Relaxed structures: Ru2Co2Cu2AlGa

In Ru2Co2Cu2AlGa, every Co atom was replaced by Ni or Rh. Each began in the structure of Ru2Co2Cu2AlGa, and the atoms and the lattice relaxed within its symmetry.

Ru2Co2Cu2AlGa (P4mm), spin-polarized, unstable to distortion according to a learned potential, relaxed in PBEsol (our DFT code):
{"group": "P4mm", "cell": {"a": 2.92, "c": 11.34}, "sites": [["Al", "1a", 0, 0, 0.6181], ["Co", "1b", 0.5, 0.5, 0.4982], ["Co", "1b", 0.5, 0.5, 0.9995], ["Cu", "1a", 0, 0, 0.3831], ["Cu", "1a", 0, 0, 0.8819], ["Ga", "1a", 0, 0, 0.1172], ["Ru", "1b", 0.5, 0.5, 0.2512], ["Ru", "1b", 0.5, 0.5, 0.7508]]}

Ru2Co2Cu2AlGa (P4mm), spin-polarized, unstable to distortion according to a learned potential, relaxed in r2SCAN (VASP) (doubtful):
{"group": "P4mm", "cell": {"a": 2.922, "c": 11.545}, "sites": [["Al", "1a", 0, 0, 0.6174], ["Co", "1b", 0.5, 0.5, 0.4987], ["Co", "1b", 0.5, 0.5, 0.9992], ["Cu", "1a", 0, 0, 0.3843], ["Cu", "1a", 0, 0, 0.8821], ["Ga", "1a", 0, 0, 0.1172], ["Ru", "1b", 0.5, 0.5, 0.2511], ["Ru", "1b", 0.5, 0.5, 0.7501]]}

Ru2Ni2Cu2AlGa (P4mm), unstable to distortion according to a learned potential, relaxed in r2SCAN (VASP):
{"group": "P4mm", "cell": {"a": 2.929, "c": 11.382}, "sites": [["Al", "1a", 0, 0, 0.6176], ["Cu", "1a", 0, 0, 0.3837], ["Cu", "1a", 0, 0, 0.8819], ["Ga", "1a", 0, 0, 0.1171], ["Ni", "1b", 0.5, 0.5, 0.4991], ["Ni", "1b", 0.5, 0.5, 0.9993], ["Ru", "1b", 0.5, 0.5, 0.2513], ["Ru", "1b", 0.5, 0.5, 0.75]]}

Ru2Rh2Cu2AlGa (P4mm), relaxed in r2SCAN (VASP):
{"group": "P4mm", "cell": {"a": 2.958, "c": 11.944}, "sites": [["Al", "1a", 0, 0, 0.623], ["Cu", "1a", 0, 0, 0.375], ["Cu", "1a", 0, 0, 0.8729], ["Ga", "1a", 0, 0, 0.1236], ["Rh", "1b", 0.5, 0.5, 0.0007], ["Rh", "1b", 0.5, 0.5, 0.5025], ["Ru", "1b", 0.5, 0.5, 0.2518], ["Ru", "1b", 0.5, 0.5, 0.7505]]}
